Relaxed structures: PrAlH6

In PrAlH6, every Pr atom was replaced by Sm, Gd or Lu. Each began in the structure of PrAlH6, and the atoms and the lattice relaxed within its symmetry.

PrAlH6 (R-3m), spin-polarized, relaxed in PBEsol (VASP):
{"group": "R-3m", "cell": {"a": 6.278, "c": 6.09}, "sites": [["Al", "3b", 0, 0, 0.5], ["H", "18h", 0.0911, 0.5455, 0.3515], ["Pr", "3a", 0, 0, 0]]}

PrAlH6 (R-3m), spin-polarized, relaxed in r2SCAN (VASP):
{"group": "R-3m", "cell": {"a": 6.405, "c": 6.146}, "sites": [["Al", "3b", 0, 0, 0.5], ["H", "18h", 0.0958, 0.5479, 0.3454], ["Pr", "3a", 0, 0, 0]]}

SmAlH6 (R-3m), spin-polarized, relaxed in r2SCAN (VASP):
{"group": "R-3m", "cell": {"a": 6.391, "c": 6.039}, "sites": [["Al", "3b", 0, 0, 0.5], ["H", "18h", 0.0965, 0.5483, 0.3495], ["Sm", "3a", 0, 0, 0]]}

GdAlH6 (R-3m), spin-polarized, relaxed in r2SCAN (VASP):
{"group": "R-3m", "cell": {"a": 6.283, "c": 6.035}, "sites": [["Al", "3b", 0, 0, 0.5], ["Gd", "3a", 0, 0, 0], ["H", "18h", 0.0916, 0.5458, 0.3474]]}

LuAlH6 (R-3m), relaxed in PBEsol (VASP):
{"group": "R-3m", "cell": {"a": 6.078, "c": 5.849}, "sites": [["Al", "3b", 0, 0, 0.5], ["H", "18h", 0.0841, 0.542, 0.3559], ["Lu", "3a", 0, 0, 0]]}

LuAlH6 (R-3m), relaxed in r2SCAN (VASP):
{"group": "R-3m", "cell": {"a": 6.135, "c": 5.877}, "sites": [["Al", "3b", 0, 0, 0.5], ["H", "18h", 0.0871, 0.5436, 0.3513], ["Lu", "3a", 0, 0, 0]]}

GdAlH6 (R-3m), held on the lattice of PrAlH6, spin-polarized, relaxed in PBEsol (VASP):
{"group": "R-3m", "cell": {"a": 6.278, "c": 6.09}, "sites": [["Al", "3b", 0, 0, 0.5], ["Gd", "3a", 0, 0, 0], ["H", "18h", 0.0895, 0.5448, 0.3514]]}

GdAlH6 (R-3m), held on the lattice of PrAlH6, spin-polarized, relaxed in r2SCAN (VASP):
{"group": "R-3m", "cell": {"a": 6.406, "c": 6.146}, "sites": [["Al", "3b", 0, 0, 0.5], ["Gd", "3a", 0, 0, 0], ["H", "18h", 0.0935, 0.5468, 0.346]]}
